Relaxed structures: Zr3TeS5

In Zr3TeS5, every Zr atom was replaced by Nb or Hf. Each began in the structure of Zr3TeS5, and the atoms and the lattice relaxed within its symmetry.

Zr3TeS5 (P31m), relaxed in r2SCAN+D3(BJ) (VASP):
{"group": "P31m", "cell": {"a": 6.444, "c": 6.175}, "sites": [["S", "2b", "1/3", "2/3", 0.223], ["S", "3c", 0, 0.3275, 0.7634], ["Te", "1a", 0, 0, 0.2957], ["Zr", "3c", 0, 0.6588, 0.9894]]}

Zr3TeS5 (P31m), relaxed in rev-vdW-DF2 (VASP):
{"group": "P31m", "cell": {"a": 6.411, "c": 6.13}, "sites": [["S", "2b", "1/3", "2/3", 0.2285], ["S", "3c", 0, 0.3277, 0.7583], ["Te", "1a", 0, 0, 0.3007], ["Zr", "3c", 0, 0.6589, 0.9892]]}

Nb3TeS5 (P31m), relaxed in rev-vdW-DF2 (VASP):
{"group": "P31m", "cell": {"a": 5.865, "c": 6.147}, "sites": [["Nb", "3c", 0, 0.6608, 0.9911], ["S", "2b", "1/3", "2/3", 0.2437], ["S", "3c", 0, 0.3312, 0.7428], ["Te", "1a", 0, 0, 0.3107]]}

Nb3TeS5 (P31m), held on the lattice of Zr3TeS5, relaxed in r2SCAN+D3(BJ) (VASP):
{"group": "P31m", "cell": {"a": 6.445, "c": 6.177}, "sites": [["Nb", "3c", 0, 0.6267, 0.9865], ["S", "2b", "1/3", "2/3", 0.2226], ["S", "3c", 0, 0.3145, 0.7753], ["Te", "1a", 0, 0, 0.2693]]}

Nb3TeS5 (P31m), held on the lattice of Zr3TeS5, relaxed in rev-vdW-DF2 (VASP):
{"group": "P31m", "cell": {"a": 6.411, "c": 6.131}, "sites": [["Nb", "3c", 0, 0.6257, 0.9861], ["S", "2b", "1/3", "2/3", 0.2294], ["S", "3c", 0, 0.313, 0.7698], ["Te", "1a", 0, 0, 0.2734]]}
